Relaxed structures: Ge3Si

Films of Ge3Si were cut with (010) or (110) faces. Hydrogen caps every broken bond. Indices refer to the conventional cell of the ordered crystal (P21/m). On the hexagonal axes of the simpler crystal in which Si and Ge aren't told apart, (010) is of the type {11-20} and (110) is of the type {11-22}. The in-plane lattice was held at the bulk's, and all atoms relaxed.

Ge3Si (P21/m), relaxed in HSE06:
{"group": "P2_1/m", "cell": {"a": 6.53, "b": 3.957, "c": 6.852, "beta": 90.02}, "sites": [["Ge", "2e", 0.0613, 0.75, 0.0881], ["Ge", "2e", 0.4312, 0.25, 0.5815], ["Ge", "2e", 0.4383, 0.75, 0.0851], ["Si", "2e", 0.0599, 0.25, 0.5788]]}

Ge3Si (P21/m), relaxed in PBEsol:
{"group": "P2_1/m", "cell": {"a": 6.513, "b": 3.95, "c": 6.842, "beta": 90.02}, "sites": [["Ge", "2e", 0.0611, 0.75, 0.0884], ["Ge", "2e", 0.431, 0.25, 0.5815], ["Ge", "2e", 0.4384, 0.75, 0.0853], ["Si", "2e", 0.0598, 0.25, 0.5787]]}

The (010) surface of Ge3Si (P21/m), 11.8 Å film, hydrogen-capped, relaxed in HSE06:
32
Lattice="6.852 0.0003 0 -0.0023 6.5304 0 0 0 25.4098" pbc="T T F"
H 3.604 3.283 6.498
H 6.691 3.333 6.475
H 6.801 6.406 6.502
H 3.596 0.118 6.692
Ge 0.587 2.854 7.734
Ge 0.616 0.414 7.783
Ge 2.854 3.73 7.767
Si 2.859 6.128 7.886
Ge 3.985 2.815 9.727
Ge 6.272 3.668 9.713
Ge 6.242 6.128 9.735
Si 3.973 0.396 9.795
Ge 0.602 0.399 11.713
Ge 0.579 2.864 11.707
Ge 2.869 3.714 11.711
Si 2.88 6.137 11.733
Si 3.97 0.393 13.677
Ge 3.981 2.816 13.699
Ge 6.271 3.667 13.703
Ge 6.248 6.132 13.697
Si 2.877 6.135 15.615
Ge 0.608 0.402 15.675
Ge 0.578 2.863 15.696
Ge 2.865 3.716 15.683
Si 3.99 0.402 17.524
Ge 3.996 2.8 17.643
Ge 6.234 6.117 17.627
Ge 6.263 3.677 17.676
H 3.254 6.413 18.717
H 0.048 0.125 18.908
H 0.159 3.198 18.934
H 3.245 3.248 18.912

The (010) surface of Ge3Si (P21/m), 11.8 Å film, hydrogen-capped, relaxed in PBEsol:
32
Lattice="6.8424 0 0 -0.0026 6.5125 0 0 0 25.4098" pbc="T T F"
H 3.607 3.264 6.505
H 6.673 3.331 6.483
H 6.786 6.377 6.511
H 3.597 0.13 6.696
Ge 0.586 2.847 7.747
Ge 0.615 0.412 7.798
Ge 2.85 3.719 7.779
Si 2.855 6.113 7.899
Ge 3.979 2.807 9.734
Ge 6.262 3.657 9.721
Ge 6.232 6.112 9.744
Si 3.968 0.395 9.805
Ge 0.602 0.397 11.716
Ge 0.578 2.856 11.709
Ge 2.865 3.705 11.713
Si 2.875 6.12 11.736
Si 3.965 0.392 13.674
Ge 3.975 2.808 13.697
Ge 6.261 3.657 13.701
Ge 6.238 6.115 13.694
Si 2.872 6.118 15.605
Ge 0.608 0.401 15.666
Ge 0.578 2.856 15.689
Ge 2.86 3.706 15.676
Si 3.985 0.4 17.511
Ge 3.99 2.793 17.631
Ge 6.225 6.101 17.612
Ge 6.254 3.665 17.662
H 3.242 6.382 18.713
H 0.054 0.135 18.899
H 0.167 3.181 18.927
H 3.232 3.249 18.905

The (010) surface of Ge3Si (P21/m), 11.8 Å film, hydrogen-capped, relaxed in r2SCAN:
32
Lattice="6.8396 0.0005 0 -0.0021 6.5265 0 0 0 25.4098" pbc="T T F"
H 3.594 3.275 6.514
H 6.681 3.328 6.493
H 6.784 6.409 6.517
H 3.588 0.116 6.694
Ge 0.586 2.851 7.75
Ge 0.615 0.415 7.795
Ge 2.848 3.728 7.78
Si 2.855 6.124 7.889
Ge 3.979 2.813 9.734
Ge 6.26 3.668 9.721
Ge 6.231 6.124 9.741
Si 3.967 0.398 9.798
Ge 0.6 0.4 11.715
Ge 0.577 2.861 11.709
Ge 2.863 3.712 11.713
Si 2.874 6.132 11.733
Si 3.963 0.395 13.677
Ge 3.975 2.815 13.697
Ge 6.26 3.666 13.701
Ge 6.237 6.127 13.695
Si 2.871 6.129 15.612
Ge 0.606 0.403 15.669
Ge 0.577 2.859 15.689
Ge 2.858 3.714 15.676
Si 3.983 0.403 17.521
Ge 3.99 2.799 17.63
Ge 6.223 6.112 17.615
Ge 6.251 3.676 17.66
H 3.25 6.411 18.716
H 0.053 0.118 18.893
H 0.156 3.199 18.917
H 3.243 3.252 18.895

The (110) surface of Ge3Si (P21/m), 10.1 Å film, hydrogen-capped, relaxed in HSE06:
36
Lattice="6.852 0.0003 0 -0.0023 7.6359 0 0 0 23.7329" pbc="T T F"
H 0.037 4.349 6.235
H 0.043 0.465 6.279
H 3.228 3.681 6.543
H 3.624 0.052 6.652
H 1.01 2.567 7.119
H 5.78 6.37 7.11
Ge 6.128 4.911 7.44
Ge 0.741 1.1 7.485
Si 2.899 0.201 7.949
Ge 3.968 3.913 7.874
Ge 2.846 5.715 9.093
Si 3.995 1.885 9.176
Ge 6.263 1.182 9.531
Ge 0.562 4.995 9.511
Ge 0.597 2.9 10.809
Ge 6.275 6.715 10.806
Si 2.885 2.239 11.233
Ge 3.978 5.996 11.246
Ge 2.874 0.165 12.487
Si 3.967 3.921 12.499
Ge 6.255 3.26 12.924
Ge 0.575 7.081 12.927
Ge 6.291 1.166 14.222
Ge 0.59 4.978 14.202
Ge 4.006 0.445 14.64
Si 2.857 4.275 14.557
Si 3.954 5.96 15.784
Ge 2.884 2.247 15.859
Ge 6.111 5.06 16.248
Ge 0.724 1.249 16.293
H 5.842 3.593 16.614
H 1.07 7.426 16.622
H 3.228 6.108 17.081
H 3.624 2.479 17.19
H 6.816 1.811 17.498
H 6.809 5.696 17.454

The (110) surface of Ge3Si (P21/m), 10.1 Å film, hydrogen-capped, relaxed in PBEsol:
36
Lattice="6.8424 0 0 -0.0026 7.6166 0 0 0 23.7329" pbc="T T F"
H 0.041 4.353 6.243
H 0.034 0.475 6.289
H 3.209 3.67 6.55
H 3.633 0.051 6.652
H 1.004 2.598 7.147
H 5.771 6.391 7.145
Ge 0.742 1.113 7.499
Ge 6.116 4.914 7.457
Ge 3.962 3.908 7.885
Si 2.896 0.206 7.959
Ge 2.839 5.705 9.099
Si 3.993 1.885 9.184
Ge 6.254 1.174 9.537
Ge 0.562 4.977 9.518
Ge 0.597 2.887 10.812
Ge 6.265 6.692 10.809
Si 2.881 2.233 11.235
Ge 3.971 5.98 11.247
Ge 2.871 0.165 12.485
Si 3.961 3.911 12.498
Ge 6.246 3.257 12.921
Ge 0.574 7.069 12.924
Ge 6.281 1.168 14.215
Ge 0.589 4.97 14.195
Si 2.85 4.259 14.549
Ge 4.003 0.44 14.633
Ge 2.88 2.236 15.848
Si 3.947 5.938 15.774
Ge 6.1 5.031 16.234
Ge 0.726 1.23 16.276
H 5.838 3.546 16.586
H 1.069 7.37 16.588
H 3.209 6.093 17.081
H 3.633 2.474 17.183
H 6.809 5.669 17.444
H 6.801 1.791 17.49

The (110) surface of Ge3Si (P21/m), 10.1 Å film, hydrogen-capped, relaxed in r2SCAN:
36
Lattice="6.8396 0.0004 0 -0.0021 7.6291 0 0 0 23.7329" pbc="T T F"
H 0.034 4.396 6.241
H 0.036 0.513 6.282
H 3.233 3.69 6.549
H 3.61 0.051 6.648
H 1.019 2.58 7.164
H 5.756 6.382 7.163
Ge 0.739 1.112 7.498
Ge 6.117 4.923 7.459
Si 2.89 0.201 7.948
Ge 3.965 3.915 7.881
Ge 2.841 5.714 9.096
Si 3.988 1.886 9.175
Ge 6.25 1.182 9.537
Ge 0.564 4.992 9.519
Ge 0.595 2.898 10.811
Ge 6.265 6.711 10.808
Si 2.879 2.235 11.234
Ge 3.972 5.991 11.246
Ge 2.868 0.163 12.487
Si 3.961 3.919 12.499
Ge 6.245 3.257 12.922
Ge 0.573 7.073 12.925
Ge 6.276 1.163 14.214
Ge 0.59 4.972 14.196
Ge 3.999 0.441 14.637
Si 2.852 4.269 14.558
Si 3.95 5.954 15.784
Ge 2.875 2.239 15.851
Ge 6.101 5.042 16.235
Ge 0.723 1.231 16.274
H 5.821 3.575 16.569
H 1.082 7.402 16.57
H 3.23 6.104 17.084
H 3.607 2.465 17.184
H 6.806 1.759 17.492
H 6.804 5.642 17.451
